Tetragonal Be5S4Te from first principles

Be5S4Te was built from Zn5S4Te (I-4m2; itself made from Zn5S4Se by substitution) by replacing Zn by Be.

VASP relaxed the cell in PBE, with PBE PAW potentials (Be, S, Te), a 450 eV cutoff, Gaussian smearing of 0.02 eV. A copy was also relaxed with the machine-learned potential PET-MAD-S 1.6.

Computing times, on virtual CPUs of a shared server
Method | k-points | One run
PBE (VASP) | 7×7×7 | 78 s on 1 CPU
PET-MAD-S 1.6 | n/a | under 1 s on 1 CPU
One run is the wall time to compute the 10-atom cell from scratch, at fixed geometry with those k-points, plus any analysis of its bands, orbitals and charges, which differs between methods.

Spin-orbit coupling is left out of the properties listed below, though the crystal holds Te. The formation energy's elemental references include the S8 molecule.

The crystal is tetragonal (I-4m2). Its primitive cell in fractional coordinates:
a, b, c = 3.572, 3.572, 12.792 Å; α, β, γ = 98.03°, 81.97°, 90°
S 0.6417 0.8583 0.7166
S 0.0472 0.4528 0.9056
S 0.4528 0.0472 0.0944
S 0.8583 0.6417 0.2834
Be 0.3118 0.6882 0.3763
Be 0.6882 0.3118 0.6237
Be 0.0944 0.9056 0.8113
Be 0.5 0.5 0
Be 0.9056 0.0944 0.1887
Te 0.25 0.25 0.5

Property | PBE | PET-MAD-S 1.6
Band gap (eV) | 1.51 | n/a
Formation energy (eV/atom) | −0.853 | −1.033
Volume per atom (Å³) | 16.00 | 15.89
Bulk modulus (GPa) | n/a | 87
Harmonic-mean electron mass (m_e) | 0.407 | n/a
Harmonic-mean hole mass (m_e) | 0.46 | n/a

In PBE the gap is indirect; the valence edge is mainly Te p and Be p; the conduction edge is mainly Be p and S s.

At 0 K, PET-MAD-S 1.6 finds no imaginary vibration in a supercell of 40 atoms.